Relaxed structures: InGaPSb

In InGaPSb, every Ga atom was replaced by B or Al. Each began in the structure of InGaPSb, and the atoms and the lattice relaxed within its symmetry.

InGaPSb (Pmm2), relaxed in PBEsol (SIESTA):
{"group": "Pmm2", "cell": {"a": 4.216, "b": 4.275, "c": 6.067}, "sites": [["Ga", "1d", 0.5, 0.5, 0.4766], ["In", "1a", 0, 0, 0.0269], ["P", "1b", 0, 0.5, 0.2667], ["Sb", "1c", 0.5, 0, 0.7298]]}

InBPSb (Pmm2), unstable to distortion according to a learned potential, relaxed in PBE (VASP):
{"group": "Pmm2", "cell": {"a": 3.264, "b": 4.03, "c": 6.691}, "sites": [["B", "1d", 0.5, 0.5, 0.4663], ["In", "1a", 0, 0, 0.0604], ["P", "1b", 0, 0.5, 0.3113], ["Sb", "1c", 0.5, 0, 0.662]]}

InBPSb (Pmm2), unstable to distortion according to a learned potential, relaxed in r2SCAN (VASP):
{"group": "Pmm2", "cell": {"a": 3.254, "b": 4.003, "c": 6.6}, "sites": [["B", "1d", 0.5, 0.5, 0.4661], ["In", "1a", 0, 0, 0.0599], ["P", "1b", 0, 0.5, 0.3087], ["Sb", "1c", 0.5, 0, 0.6653]]}

InBPSb (Pmm2), unstable to distortion according to a learned potential, relaxed in PBEsol (SIESTA):
{"group": "Pmm2", "cell": {"a": 3.266, "b": 3.995, "c": 6.585}, "sites": [["B", "1d", 0.5, 0.5, 0.4688], ["In", "1a", 0, 0, 0.0581], ["P", "1b", 0, 0.5, 0.3076], ["Sb", "1c", 0.5, 0, 0.6654]]}

InAlPSb (Pmm2), relaxed in PBE (VASP):
{"group": "Pmm2", "cell": {"a": 4.245, "b": 4.322, "c": 6.097}, "sites": [["Al", "1d", 0.5, 0.5, 0.474], ["In", "1a", 0, 0, 0.0276], ["P", "1b", 0, 0.5, 0.2696], ["Sb", "1c", 0.5, 0, 0.7289]]}

InAlPSb (Pmm2), held on the lattice of InGaPSb, relaxed in PBE (VASP):
{"group": "Pmm2", "cell": {"a": 4.254, "b": 4.316, "c": 6.126}, "sites": [["Al", "1d", 0.5, 0.5, 0.4739], ["In", "1a", 0, 0, 0.0272], ["P", "1b", 0, 0.5, 0.2697], ["Sb", "1c", 0.5, 0, 0.7293]]}

InAlPSb (Pmm2), held on the lattice of InGaPSb, relaxed in r2SCAN (VASP):
{"group": "Pmm2", "cell": {"a": 4.206, "b": 4.267, "c": 6.059}, "sites": [["Al", "1d", 0.5, 0.5, 0.474], ["In", "1a", 0, 0, 0.0269], ["P", "1b", 0, 0.5, 0.2693], ["Sb", "1c", 0.5, 0, 0.7298]]}
